Relaxed structures: Sc3RuCo2Ga3

One point defect at a time was put into Sc3RuCo2Ga3: Ga-on-Co antisite; Ru-on-Ga antisite. The perfect cell has 27 atoms. Its lattice was held, and the atoms relaxed.

Sc3RuCo2Ga3 (P31m), spin-polarized, relaxed in r2SCAN:
{"group": "P31m", "cell": {"a": 7.082, "c": 3.264}, "sites": [["Co", "2b", "1/3", "2/3", 0.4999], ["Ga", "3c", 0, 0.2852, 0.5001], ["Ru", "1a", 0, 0, 0.0003], ["Sc", "3c", 0, 0.6105, 0.9999]]}

Sc3RuCo2Ga3 (started in P31m), spin-polarized, relaxed in PBEsol:
{"group": "P-62m", "cell": {"a": 7.038, "c": 3.201}, "sites": [["Co", "2d", "1/3", "2/3", 0.5], ["Ga", "3g", 0, 0.2857, 0.5], ["Ru", "1a", 0, 0, 0], ["Sc", "3f", 0, 0.6086, 0]]}

A neutral Ga-on-Co antisite in Sc3RuCo2Ga3 (P31m), 27-atom cell, spin-polarized, relaxed in r2SCAN:
{"group": "R3", "cell": {"a": 12.266, "c": 9.792}, "sites": [["Co", "3a", 0, 0, 0.1772], ["Co", "3a", 0, 0, 0.8216], ["Co", "9b", 0.0007, 0.6684, 0.167], ["Ga", "3a", 0, 0, 0.5031], ["Ga", "9b", 0.1857, 0.422, 0.164], ["Ga", "9b", 0.1892, 0.4299, 0.8386], ["Ga", "9b", 0.1898, 0.4311, 0.4962], ["Ru", "9b", 0.0038, 0.3341, 0.6648], ["Sc", "9b", 0.069, 0.8705, 0.9994], ["Sc", "9b", 0.0741, 0.8608, 0.3328], ["Sc", "9b", 0.0753, 0.8595, 0.6698]]}

A neutral Ga-on-Co antisite in Sc3RuCo2Ga3 (P31m), 27-atom cell, spin-polarized, relaxed in PBEsol:
{"group": "R3", "cell": {"a": 12.191, "c": 9.603}, "sites": [["Co", "3a", 0, 0, 0.4916], ["Co", "3a", 0, 0, 0.8383], ["Co", "9b", 0.0005, 0.6661, 0.5004], ["Ga", "3a", 0, 0, 0.172], ["Ga", "9b", 0.1867, 0.4224, 0.8312], ["Ga", "9b", 0.191, 0.4323, 0.1624], ["Ga", "9b", 0.191, 0.4315, 0.5051], ["Ru", "9b", 0.0034, 0.3343, 0.3319], ["Sc", "9b", 0.0691, 0.8698, 0.6661], ["Sc", "9b", 0.0741, 0.8615, 0.9987], ["Sc", "9b", 0.0754, 0.8592, 0.3369]]}

A neutral Ru-on-Ga antisite in Sc3RuCo2Ga3 (P31m), 27-atom cell, spin-polarized, relaxed in r2SCAN:
27
Lattice="7.0817 0 3.264 -3.5408 6.1329 3.264 -3.5408 -6.1329 3.264" pbc="T T T"
Ru -1.034 1.79 1.536
Ga -1.023 -1.746 1.616
Ga 2.023 0.013 1.616
Sc 1.382 -2.394 3.241
Ru -0.023 0.04 3.207
Ru -3.526 6.107 3.249
Sc -2.058 -3.736 3.259
Sc -2.806 -0.053 3.259
Sc 4.265 -0.085 3.259
Sc 1.449 2.404 3.259
Sc -2.167 3.753 3.272
Ga -1.005 1.741 4.829
Co 0.052 -4.065 4.921
Co -3.56 -2.137 4.896
Co 3.494 -2.078 4.921
Ga -0.994 -1.7 4.867
Ga -5.054 0.012 4.941
Ga 1.969 0.011 4.867
Co -3.522 2.033 4.886
Co 3.63 2.014 4.896
Co 0 4.067 4.886
Ga 2.517 4.383 4.941
Ga 2.522 -4.368 5.034
Sc -2.734 0.014 6.544
Sc 1.355 2.375 6.544
Sc 1.327 -2.299 6.566
Ru -0.021 0.037 6.557

A neutral Ru-on-Ga antisite in Sc3RuCo2Ga3 (P31m), 27-atom cell, spin-polarized, relaxed in PBEsol:
27
Lattice="7.0382 0 3.2009 -3.5191 6.0953 3.2009 -3.5191 -6.0953 3.2009" pbc="T T T"
Ru -0.014 0.025 0.094
Ga -1.017 -1.784 1.601
Ga 2.053 -0.011 1.601
Ru -1.04 1.801 1.593
Ru -0.018 0.031 3.093
Sc -2.077 -3.728 3.199
Sc 1.394 -2.414 3.182
Sc -2.815 -0.053 3.208
Sc 4.267 -0.066 3.199
Sc 1.454 2.411 3.208
Sc -2.158 3.739 3.212
Ga -1.007 1.744 4.711
Co 0.019 -4.05 4.812
Co -3.535 -2.098 4.796
Co 3.497 -2.042 4.812
Ga -0.997 -1.7 4.76
Ga -5.041 -0.01 4.848
Ga 1.97 0.014 4.76
Co -3.518 2.018 4.79
Co 3.584 2.012 4.796
Co 0.011 4.056 4.79
Ga 2.529 4.361 4.848
Ga 2.506 -4.34 4.9
Sc 1.34 -2.322 6.4
Sc -2.728 0.006 6.4
Ru -0.019 0.033 6.417
Sc 1.359 2.366 6.4
